Relaxed structures: WSSe

One point defect at a time was put into a sheet of strained WSSe: Se-on-S antisite; Se vacancy. The perfect cell has 36 atoms. Its lattice was held, and the atoms relaxed.

A sheet of WSSe, under -1% of biaxial strain in its plane, relaxed in PBE (VASP):
36
Lattice="9.6549 -5.5743 0 0 11.1485 0 0 0 16.261" pbc="T T F"
S 8.046 -4.645 6.492
S 3.218 -1.858 6.492
S 6.437 -1.858 6.492
S 1.609 0.929 6.492
S 4.827 0.929 6.492
S 8.046 0.929 6.492
S 0 3.716 6.492
S 3.218 3.716 6.492
S 6.437 3.716 6.492
S 1.609 6.503 6.492
S 4.827 6.503 6.492
S 0 9.29 6.492
W 6.437 -3.716 8.041
W 1.609 -0.929 8.041
W 4.827 -0.929 8.041
W 8.046 -0.929 8.041
W 0 1.858 8.041
W 3.218 1.858 8.041
W 6.437 1.858 8.041
W 1.609 4.645 8.041
W 4.827 4.645 8.041
W 8.046 4.645 8.041
W 0 7.432 8.041
W 3.218 7.432 8.041
Se 8.046 -4.645 9.77
Se 3.218 -1.858 9.77
Se 6.437 -1.858 9.77
Se 1.609 0.929 9.77
Se 4.827 0.929 9.77
Se 8.046 0.929 9.77
Se 0 3.716 9.77
Se 3.218 3.716 9.77
Se 6.437 3.716 9.77
Se 1.609 6.503 9.77
Se 4.827 6.503 9.77
Se 0 9.29 9.77

A neutral Se-on-S antisite in a sheet of WSSe, under -1% of biaxial strain in its plane, 36-atom cell, relaxed in PBE (VASP):
36
Lattice="9.6549 -5.5743 0 0 11.1485 0 0 0 16.261" pbc="T T F"
Se 1.609 0.929 6.306
S 6.438 -1.859 6.502
S 9.647 -1.84 6.496
S 4.847 0.927 6.496
S 8.046 0.929 6.504
S 3.226 3.734 6.496
S 6.435 3.715 6.502
S 9.643 3.7 6.496
S 1.609 6.505 6.502
S 4.827 6.503 6.504
S 8.026 6.501 6.496
S 3.23 9.275 6.496
W 9.637 -3.706 8.031
W 4.829 -0.93 8.047
W 3.236 1.869 8.031
W 1.609 4.647 8.047
W 8.044 4.644 8.047
W 1.609 10.199 8.031
W 8.044 -0.926 8.053
W 6.44 1.859 8.053
W 9.653 1.855 8.053
W 4.83 4.648 8.053
W 3.22 7.429 8.053
W 6.433 7.433 8.053
Se 1.609 0.929 9.728
Se 8.049 -4.644 9.775
Se 3.216 -1.856 9.775
Se 6.434 -1.856 9.782
Se 4.824 0.93 9.775
Se 8.046 0.929 9.785
Se 0.001 3.713 9.775
Se 3.218 3.713 9.775
Se 6.44 3.718 9.782
Se 1.609 6.5 9.782
Se 4.827 6.503 9.785
Se 0.002 9.293 9.775

A neutral Se vacancy in a sheet of WSSe, under -1% of biaxial strain in its plane, 36-atom cell, relaxed in PBE (VASP):
35
Lattice="9.6549 -5.5743 0 0 11.1485 0 0 0 16.261" pbc="T T F"
S 1.609 0.929 6.34
S 8.058 -4.624 6.489
S 6.439 -1.859 6.525
S 9.642 -1.879 6.489
S 8.046 0.929 6.53
S 4.816 0.951 6.489
S 3.231 3.695 6.489
S 6.434 3.715 6.525
S 1.609 6.506 6.525
S 4.827 6.503 6.53
S 0.025 9.29 6.489
S 3.194 9.29 6.489
W 4.801 -0.914 8.038
W 1.609 -0.819 7.978
W 0.096 1.803 7.978
W 3.123 1.803 7.978
W 1.609 4.614 8.038
W 8.072 4.661 8.038
W 6.448 -3.718 8.071
W 8.053 -0.938 8.071
W 6.425 1.856 8.071
W 4.82 4.636 8.071
W 0.004 7.443 8.071
W 3.214 7.443 8.071
Se 8.149 -4.641 9.756
Se 3.163 -1.771 9.756
Se 6.418 -1.847 9.784
Se 4.724 0.933 9.756
Se 8.046 0.929 9.8
Se 0.048 3.625 9.756
Se 3.17 3.625 9.756
Se 6.455 3.727 9.784
Se 1.609 6.482 9.784
Se 4.827 6.503 9.8
Se 0.055 9.378 9.756
